Relaxed structures: Mg2Zn2S3Te

One point defect at a time was put into Mg2Zn2S3Te: Mg vacancy (next to 1 S and 3 Te); Zn interstitial; F interstitial. The perfect cell has 32 atoms. Its lattice was held, and the atoms relaxed.

Mg2Zn2S3Te (P3m1), relaxed in PBEsol+D3(BJ) (SIESTA):
{"group": "P3m1", "cell": {"a": 3.991, "c": 13.237}, "sites": [["Mg", "1c", "2/3", "1/3", 0.2573], ["Mg", "1c", "2/3", "1/3", 0.7251], ["S", "1b", "1/3", "2/3", 0.3152], ["S", "1c", "2/3", "1/3", 0.0727], ["S", "1c", "2/3", "1/3", 0.5407], ["Te", "1b", "1/3", "2/3", 0.825], ["Zn", "1b", "1/3", "2/3", 0.0233], ["Zn", "1b", "1/3", "2/3", 0.4907]]}

A neutral Mg vacancy (next to 1 S and 3 Te) in Mg2Zn2S3Te (P3m1), 32-atom cell, spin-polarized, relaxed in r2SCAN (VASP):
{"group": "P3m1", "cell": {"a": 8.052, "c": 13.315}, "sites": [["Mg", "1a", 0, 0, 0.7389], ["Mg", "3d", 0.5003, 0.0006, 0.7412], ["Mg", "3d", 0.5018, 0.0037, 0.2767], ["S", "1a", 0, 0, 0.452], ["S", "1a", 0, 0, 0.9248], ["S", "1b", "1/3", "2/3", 0.6847], ["S", "3d", 0.3343, 0.1672, 0.6856], ["S", "3d", 0.5005, 0.001, 0.9277], ["S", "3d", 0.5007, 0.0013, 0.458], ["Te", "1b", "1/3", "2/3", 0.174], ["Te", "3d", 0.2934, 0.1467, 0.1793], ["Zn", "1b", "1/3", "2/3", 0.5075], ["Zn", "1b", "1/3", "2/3", 0.9732], ["Zn", "3d", 0.3175, 0.1588, 0.509], ["Zn", "3d", 0.332, 0.166, 0.9793]]}

A neutral Mg vacancy (next to 1 S and 3 Te) in Mg2Zn2S3Te (P3m1), 32-atom cell, spin-polarized, relaxed in PBEsol (Quantum ESPRESSO):
{"group": "P3m1", "cell": {"a": 7.994, "c": 13.281}, "sites": [["Mg", "1a", 0, 0, 0.7391], ["Mg", "3d", 0.5003, 0.0006, 0.7418], ["Mg", "3d", 0.504, 0.008, 0.2767], ["S", "1a", 0, 0, 0.4493], ["S", "1a", 0, 0, 0.9254], ["S", "1b", "1/3", "2/3", 0.6837], ["S", "3d", 0.3342, 0.1671, 0.6842], ["S", "3d", 0.5007, 0.0014, 0.929], ["S", "3d", 0.5008, 0.0017, 0.4589], ["Te", "1b", "1/3", "2/3", 0.1735], ["Te", "3d", 0.2852, 0.1426, 0.1793], ["Zn", "1b", "1/3", "2/3", 0.5071], ["Zn", "1b", "1/3", "2/3", 0.9728], ["Zn", "3d", 0.3176, 0.1588, 0.5082], ["Zn", "3d", 0.3317, 0.1658, 0.9801]]}

A neutral Mg vacancy (next to 1 S and 3 Te) in Mg2Zn2S3Te (P3m1), 32-atom cell, spin-polarized, relaxed in PBEsol+D3(BJ) (SIESTA):
{"group": "P3m1", "cell": {"a": 7.982, "c": 13.237}, "sites": [["Mg", "1b", "1/3", "2/3", 0.7415], ["Mg", "3d", 0.3263, 0.1631, 0.2779], ["Mg", "3d", 0.3317, 0.1659, 0.7412], ["S", "1b", "1/3", "2/3", 0.4398], ["S", "1b", "1/3", "2/3", 0.9272], ["S", "1c", "2/3", "1/3", 0.685], ["S", "3d", 0.1672, 0.3344, 0.6835], ["S", "3d", 0.3307, 0.1654, 0.9288], ["S", "3d", 0.3311, 0.1655, 0.4605], ["Te", "1c", "2/3", "1/3", 0.1726], ["Te", "3d", 0.1911, 0.3823, 0.1814], ["Zn", "1c", "2/3", "1/3", 0.507], ["Zn", "1c", "2/3", "1/3", 0.9704], ["Zn", "3d", 0.1671, 0.3342, 0.9809], ["Zn", "3d", 0.1765, 0.3531, 0.5064]]}

A neutral Zn interstitial in Mg2Zn2S3Te (P3m1), 32-atom cell, spin-polarized, relaxed in r2SCAN (VASP):
{"group": "P3m1", "cell": {"a": 8.052, "c": 13.315}, "sites": [["Mg", "1b", "1/3", "2/3", 0.2953], ["Mg", "1b", "1/3", "2/3", 0.7438], ["Mg", "3d", 0.3365, 0.1682, 0.7388], ["Mg", "3d", 0.3373, 0.1687, 0.274], ["S", "1b", "1/3", "2/3", 0.4725], ["S", "1b", "1/3", "2/3", 0.9284], ["S", "1c", "2/3", "1/3", 0.6795], ["S", "3d", 0.1662, 0.3324, 0.6863], ["S", "3d", 0.3321, 0.166, 0.4569], ["S", "3d", 0.3443, 0.1722, 0.9209], ["Te", "1c", "2/3", "1/3", 0.1715], ["Te", "3d", 0.1746, 0.3492, 0.1814], ["Zn", "1a", 0, 0, 0.079], ["Zn", "1c", "2/3", "1/3", 0.5067], ["Zn", "1c", "2/3", "1/3", 0.9706], ["Zn", "3d", 0.1627, 0.3254, 0.9729], ["Zn", "3d", 0.1645, 0.329, 0.5119]]}

A neutral Zn interstitial in Mg2Zn2S3Te (P3m1), 32-atom cell, spin-polarized, relaxed in PBEsol (Quantum ESPRESSO):
{"group": "P3m1", "cell": {"a": 7.994, "c": 13.281}, "sites": [["Mg", "1b", "1/3", "2/3", 0.2994], ["Mg", "1b", "1/3", "2/3", 0.7412], ["Mg", "3d", 0.3351, 0.1675, 0.2733], ["Mg", "3d", 0.3368, 0.1684, 0.7404], ["S", "1b", "1/3", "2/3", 0.4765], ["S", "1b", "1/3", "2/3", 0.9269], ["S", "1c", "2/3", "1/3", 0.679], ["S", "3d", 0.1655, 0.3309, 0.6862], ["S", "3d", 0.3317, 0.1659, 0.4569], ["S", "3d", 0.3407, 0.1703, 0.924], ["Te", "1c", "2/3", "1/3", 0.1706], ["Te", "3d", 0.1767, 0.3534, 0.1774], ["Zn", "1a", 0, 0, 0.0829], ["Zn", "1c", "2/3", "1/3", 0.5053], ["Zn", "1c", "2/3", "1/3", 0.9707], ["Zn", "3d", 0.1636, 0.3272, 0.5119], ["Zn", "3d", 0.1647, 0.3293, 0.9713]]}

A neutral Zn interstitial in Mg2Zn2S3Te (P3m1), 32-atom cell, spin-polarized, relaxed in PBEsol+D3(BJ) (SIESTA):
{"group": "P3m1", "cell": {"a": 7.982, "c": 13.237}, "sites": [["Mg", "1b", "1/3", "2/3", 0.3051], ["Mg", "1b", "1/3", "2/3", 0.74], ["Mg", "3d", 0.3303, 0.1652, 0.2718], ["Mg", "3d", 0.3388, 0.1694, 0.7403], ["S", "1b", "1/3", "2/3", 0.4824], ["S", "1b", "1/3", "2/3", 0.9261], ["S", "1c", "2/3", "1/3", 0.6767], ["S", "3d", 0.1647, 0.3295, 0.6875], ["S", "3d", 0.3309, 0.1655, 0.4558], ["S", "3d", 0.3423, 0.1711, 0.9236], ["Te", "1c", "2/3", "1/3", 0.1728], ["Te", "3d", 0.1792, 0.3583, 0.1772], ["Zn", "1a", 0, 0, 0.0811], ["Zn", "1c", "2/3", "1/3", 0.502], ["Zn", "1c", "2/3", "1/3", 0.9733], ["Zn", "3d", 0.1626, 0.3252, 0.5121], ["Zn", "3d", 0.164, 0.3281, 0.9707]]}

A neutral F interstitial in Mg2Zn2S3Te (P3m1), 32-atom cell, spin-polarized, relaxed in r2SCAN (VASP):
{"group": "P3m1", "cell": {"a": 8.052, "c": 13.315}, "sites": [["F", "1c", "2/3", "1/3", 0.321], ["Mg", "1a", 0, 0, 0.2768], ["Mg", "1a", 0, 0, 0.7338], ["Mg", "3d", 0.0028, 0.5014, 0.7411], ["Mg", "3d", 0.5263, 0.0527, 0.2792], ["S", "1a", 0, 0, 0.4586], ["S", "1a", 0, 0, 0.9163], ["S", "1b", "1/3", "2/3", 0.6854], ["S", "3d", 0.0043, 0.5021, 0.9252], ["S", "3d", 0.0051, 0.5025, 0.4609], ["S", "3d", 0.3357, 0.1679, 0.6852], ["Te", "1b", "1/3", "2/3", 0.1929], ["Te", "3d", 0.318, 0.159, 0.1618], ["Zn", "1b", "1/3", "2/3", 0.5103], ["Zn", "1b", "1/3", "2/3", 0.992], ["Zn", "3d", 0.332, 0.166, 0.965], ["Zn", "3d", 0.3392, 0.1696, 0.5106]]}

A neutral F interstitial in Mg2Zn2S3Te (P3m1), 32-atom cell, spin-polarized, relaxed in PBEsol (Quantum ESPRESSO):
{"group": "P3m1", "cell": {"a": 7.994, "c": 13.281}, "sites": [["F", "1c", "2/3", "1/3", 0.322], ["Mg", "1a", 0, 0, 0.2788], ["Mg", "1a", 0, 0, 0.7331], ["Mg", "3d", 0.003, 0.5015, 0.7418], ["Mg", "3d", 0.525, 0.05, 0.2786], ["S", "1a", 0, 0, 0.4609], ["S", "1a", 0, 0, 0.9163], ["S", "1b", "1/3", "2/3", 0.6847], ["S", "3d", 0.0051, 0.5026, 0.9264], ["S", "3d", 0.0052, 0.5026, 0.4613], ["S", "3d", 0.3365, 0.1682, 0.6847], ["Te", "1b", "1/3", "2/3", 0.193], ["Te", "3d", 0.3168, 0.1584, 0.1606], ["Zn", "1b", "1/3", "2/3", 0.5102], ["Zn", "1b", "1/3", "2/3", 0.9929], ["Zn", "3d", 0.3324, 0.1662, 0.9638], ["Zn", "3d", 0.3397, 0.1698, 0.5103]]}

A neutral F interstitial in Mg2Zn2S3Te (P3m1), 32-atom cell, spin-polarized, relaxed in PBEsol+D3(BJ) (SIESTA):
{"group": "P3m1", "cell": {"a": 7.982, "c": 13.237}, "sites": [["F", "1c", "2/3", "1/3", 0.325], ["Mg", "1a", 0, 0, 0.2807], ["Mg", "1a", 0, 0, 0.7309], ["Mg", "3d", 0.004, 0.502, 0.7422], ["Mg", "3d", 0.5246, 0.0491, 0.2783], ["S", "1a", 0, 0, 0.4633], ["S", "1a", 0, 0, 0.9148], ["S", "1b", "1/3", "2/3", 0.6845], ["S", "3d", 0.0057, 0.5028, 0.4612], ["S", "3d", 0.007, 0.5035, 0.9268], ["S", "3d", 0.3377, 0.1689, 0.6853], ["Te", "1b", "1/3", "2/3", 0.1962], ["Te", "3d", 0.3164, 0.1582, 0.16], ["Zn", "1b", "1/3", "2/3", 0.5093], ["Zn", "1b", "1/3", "2/3", 0.9953], ["Zn", "3d", 0.3328, 0.1664, 0.9613], ["Zn", "3d", 0.3415, 0.1708, 0.5096]]}
